Hf4Zr2C5N (Pm)

Hf4Zr2C5N was derived from Hf2ZrN3 (P2/m; itself made from HfN by substitution) by replacing 83.3% of the N by C in an ordered pattern.

How was it computed?
VASP relaxed the cell in PBEsol, with PBE PAW potentials (C, N, Zr_sv, Hf_pv), a 520 eV cutoff, Gaussian smearing of 0.1 eV. A copy was also relaxed with the machine-learned potential PET-OMat-S.

Computing times, on virtual CPUs of a shared server
Method | k-points | One run
PBEsol (VASP) | 5×9×4 | 3.7 min on 1 CPU
r2SCAN (VASP) | 5×9×4 | 5.1 min on 2 CPUs
PET-OMat-S | n/a | under 1 s on 1 CPU
One run is the wall time to compute the 12-atom cell from scratch, at fixed geometry with those k-points, plus any analysis of its bands, orbitals and charges, which differs between methods.

The formation energy's elemental references include diamond-cubic C. The density of states is a broadened average over interpolated bands, and can be 20% or more from the value at the Fermi level itself.

Where are the atoms?
The crystal is monoclinic (Pm). Its primitive cell in fractional coordinates:
a, b, c = 5.647, 3.26, 7.985 Å; α, β, γ = 90°, 90.04°, 90°
C 0.8307 0 0.6635
C 0.3359 0.5 0.6621
C 0.1687 0 0.3341
C 0.9991 0.5 0.0024
C 0.5011 0 0.0019
N 0.664 0.5 0.3361
Zr 0.1667 0 0.8326
Zr 0.8343 0 0.1658
Hf 0.6664 0.5 0.8329
Hf 0.4992 0 0.5013
Hf 0.3336 0.5 0.1666
Hf 0.0002 0.5 0.5005

What does the calculation predict?
Method | Formation energy (eV/atom) | Volume per atom (Å³) | Bulk modulus (GPa) | Density of states within 0.4 eV of E_F (states/eV per atom)
PBEsol | −1.196 | 12.25 | n/a | 0.16
PET-OMat-S | −1.157 | 12.57 | 233 | n/a

It has no band gap in PBEsol, and the states at the Fermi level are mainly C p, Hf d and Zr d.

What is known of its stability?
At 0 K, PET-OMat-S finds no imaginary vibration in a supercell of 24 atoms. Its PBEsol energy of mixing from Hf2ZrN3 and Hf2ZrC3 in the P2/m structure is −35 meV/atom.